Relaxed structures: MnGeS4

In MnGeS4, every S atom was replaced by O, Se or Te. Each began in the structure of MnGeS4, and the atoms and the lattice relaxed within its symmetry.

MnGeS4 (C2/m), spin-polarized, relaxed in rVV10:
{"group": "C2/m", "cell": {"a": 12.474, "b": 3.447, "c": 6.051, "beta": 118.7}, "sites": [["Ge", "2d", 0, 0.5, 0.5], ["Mn", "2a", 0, 0, 0], ["S", "4i", 0.1201, 0.5, 0.9611], ["S", "4i", 0.1231, 0, 0.4411]]}

MnGeO4 (C2/m), spin-polarized, relaxed in rVV10:
{"group": "C2/m", "cell": {"a": 10.269, "b": 2.911, "c": 5.067, "beta": 119.25}, "sites": [["Ge", "2d", 0, 0.5, 0.5], ["Mn", "2a", 0, 0, 0], ["O", "4i", 0.1069, 0.5, 0.9417], ["O", "4i", 0.108, 0, 0.4392]]}

MnGeSe4 (C2/m), spin-polarized, relaxed in rVV10:
{"group": "C2/m", "cell": {"a": 12.882, "b": 3.664, "c": 6.464, "beta": 119.93}, "sites": [["Ge", "2d", 0, 0.5, 0.5], ["Mn", "2a", 0, 0, 0], ["Se", "4i", 0.1248, 0.5, 0.2794], ["Se", "4i", 0.13, 0, 0.8168]]}

MnGeTe4 (C2/m), spin-polarized, relaxed in rVV10:
{"group": "C2/m", "cell": {"a": 13.569, "b": 3.993, "c": 7.165, "beta": 121.09}, "sites": [["Ge", "2d", 0, 0.5, 0.5], ["Mn", "2a", 0, 0, 0], ["Te", "4i", 0.1288, 0.5, 0.2775], ["Te", "4i", 0.1366, 0, 0.8288]]}

MnGeSe4 (C2/m), held on the lattice of MnGeS4, spin-polarized, relaxed in r2SCAN+rVV10:
{"group": "C2/m", "cell": {"a": 12.76, "b": 3.384, "c": 5.905, "beta": 117.01}, "sites": [["Ge", "2d", 0, 0.5, 0.5], ["Mn", "2a", 0, 0, 0], ["Se", "4i", 0.1285, 0.5, 0.9651], ["Se", "4i", 0.1302, 0, 0.4508]]}

MnGeSe4 (C2/m), held on the lattice of MnGeS4, spin-polarized, relaxed in rVV10:
{"group": "C2/m", "cell": {"a": 12.471, "b": 3.448, "c": 6.051, "beta": 118.7}, "sites": [["Ge", "2d", 0, 0.5, 0.5], ["Mn", "2a", 0, 0, 0], ["Se", "4i", 0.1321, 0.5, 0.9724], ["Se", "4i", 0.136, 0, 0.4494]]}
